Relaxed structures: AgSeO3

In AgSeO3, every Ag atom was replaced by Cu or Au. Each began in the structure of AgSeO3, and the atoms and the lattice relaxed within its symmetry.

CuSeO3 (P21/m), held on the lattice of AgSeO3, spin-polarized, relaxed in PBEsol (VASP):
{"group": "P2_1/m", "cell": {"a": 5.198, "b": 7.061, "c": 6.746, "beta": 101.54}, "sites": [["Cu", "2a", 0, 0, 0], ["Cu", "2e", 0.456, 0.75, 0.2338], ["O", "2e", 0.1447, 0.25, 0.5397], ["O", "2e", 0.337, 0.25, 0.006], ["O", "4f", 0.2059, 0.5484, 0.2669], ["O", "4f", 0.2794, 0.5647, 0.75], ["Se", "2c", 0, 0, 0.5], ["Se", "2e", 0.4847, 0.25, 0.2584]]}
